Computed properties of Hf3Ta2Se8Te2 (P3m1)

Hf3Ta2Se8Te2 was derived from Hf3V2Se8Te2 (P3m1; itself made from HfSe2 by substitution) by replacing V by Ta.

Method
PBE+D3(BJ): plane-wave DFT (GPAW), gave the structure

Computing times, on virtual CPUs of a shared server
Method | k-points | One run
PBE+D3(BJ) (GPAW) | 11×11×1 | 1.9 min on 8 CPUs
r2SCAN+rVV10 (VASP) | 11×11×1 | not given
One run is the wall time to compute the 15-atom cell from scratch, at fixed geometry with those k-points, plus any analysis of its bands, orbitals and charges, which differs between methods.

The density of states is a broadened average over interpolated bands, and can be 20% or more from the value at the Fermi level itself.

Properties
Property | PBE+D3(BJ)
Formation energy (eV/atom) | −0.977
Volume per atom (Å³) | 23.63
Density of states within 0.4 eV of E_F (states/eV per atom) | 0.38

It has no band gap in PBE+D3(BJ).

Structure
The crystal is trigonal (P3m1). Its primitive cell in extended XYZ format, in Å:
15
Lattice="3.142 1.814 0 -3.142 1.814 0 0 0 31.0901" pbc="T T T"
Ta 0 0 6.414
Ta 0 0 12.396
Se 1.047 1.814 4.828
Se 1.047 1.814 10.809
Se -1.047 1.814 8.001
Se 1.047 1.814 16.813
Se -1.047 1.814 13.982
Se -1.047 1.814 20.072
Se 1.047 1.814 29.437
Se -1.047 1.814 26.581
Te -1.047 1.814 1.885
Te 1.047 1.814 23.044
Hf 0 0 31.027
Hf 0 0 18.442
Hf 0 0 24.991